Computed properties of NaZn2Ge2 (I4/mmm)

This crystal was built from SrZn2Ge2 (I4/mmm) by replacing Sr by Na.

Method
r2SCAN: meta-GGA DFT (our DFT code), gave the structure

Computing times, on virtual CPUs of a shared Intel Xeon (Granite Rapids) server
Method | k-points | One run
r2SCAN (our DFT code) | 9×9×9 | 33 s on 1 CPU
r2SCAN (VASP) | 9×9×9 | not given
r2SCAN+rVV10 (VASP) | 9×9×9 | not given
One run is the wall time to compute the 5-atom cell from scratch, at fixed geometry with those k-points, plus any analysis of its bands, orbitals and charges, which differs between methods.

The density of states is a broadened average over interpolated bands, and can be 20% or more from the value at the Fermi level itself.

Properties
Property | r2SCAN
Formation energy (eV/atom) | −0.127
Volume per atom (Å³) | 18.82
Density of states at E_F (states/eV per atom) | 0.19

It has no band gap in r2SCAN. The machine-learned potential SevenNet-0 has no result, as it relaxes the crystal to another structure.

Structure
The crystal is tetragonal, I4/mmm (No. 139), with a = 4.193 Å, c = 10.704 Å. Its sites are Zn 4d (0, 1/2, 1/4); Ge 4e (0, 0, 0.3857); Na 2a (0, 0, 0).